Computed properties of BaSrGaVO6 (F-43m)

This crystal was built from Ba2GaVO6 (C2/m; itself made from BaPbO3 by substitution) by replacing 50% of the Ba by Sr in an ordered pattern.

We optimised the atoms and lattice with plane-wave PBEsol in VASP, keeping the symmetry. We then ran the hybrid PBE0 (VASP) and PBEsol+U (Quantum ESPRESSO; U = 2.25 eV on V 3d with atomic projectors) on the result. For comparison we relaxed it with the machine-learned potential PET-MAD-S 1.6.

A static permittivity above about 25 can be sensitive to the pseudopotential for Ba. Programs then differ by 10 to 40%, and two that agree can share an error.

The crystal is cubic (F-43m). Its primitive cell in extended XYZ format, in Å:
10
Lattice="4.7689 -2.7534 0.0316 4.7689 2.7534 0.0316 -3.209 0 4.4752" pbc="T T T"
O 3.943 1.417 1.183
O 6.397 0 1.199
O -0.068 0 3.339
O 3.943 -1.417 1.183
O 2.385 -1.417 3.356
O 2.385 1.417 3.356
V -1.605 0 2.238
Ga 4.769 0 0.032
Sr 4.747 0 3.404
Ba 1.582 0 1.135

V has 6 O at 1.89 Å; Ga has 6 O at 2.00 Å.

At 0 K, PBEsol finds no imaginary vibration at the zone centre.

Property | Method and value
Band gap (eV) | PBEsol gives 1.47, PBE0 gives 3.57, PBEsol+U gives 1.53
Formation energy (eV/atom) | PBEsol gives −2.610
Volume per atom (Å³) | PBEsol gives 11.81, PET-MAD-S 1.6 gives 11.87
Mean static permittivity | PBEsol gives 68.2
Bulk modulus (GPa) | PET-MAD-S 1.6 gives 173
Harmonic-mean electron mass (m_e) | PBEsol+U gives 1.623

In PBEsol the gap is indirect; the valence edge is mainly O p; the conduction edge is mainly V d.

Computing times, on virtual CPUs of a shared server
Method | k-points | One run
PBEsol (VASP) | 6×6×6 | not given
PBEsol+U (Quantum ESPRESSO) | 6×6×6 | 5.4 min on 1 CPU
TPSS (VASP) | 6×6×6 | not given
PBE0 (VASP) | 3×3×3 | not given
PET-MAD-S 1.6 | n/a | under 1 s on 1 CPU
One run is the wall time to compute the 10-atom cell from scratch, at fixed geometry with those k-points, plus any analysis of its bands, orbitals and charges, which differs between methods.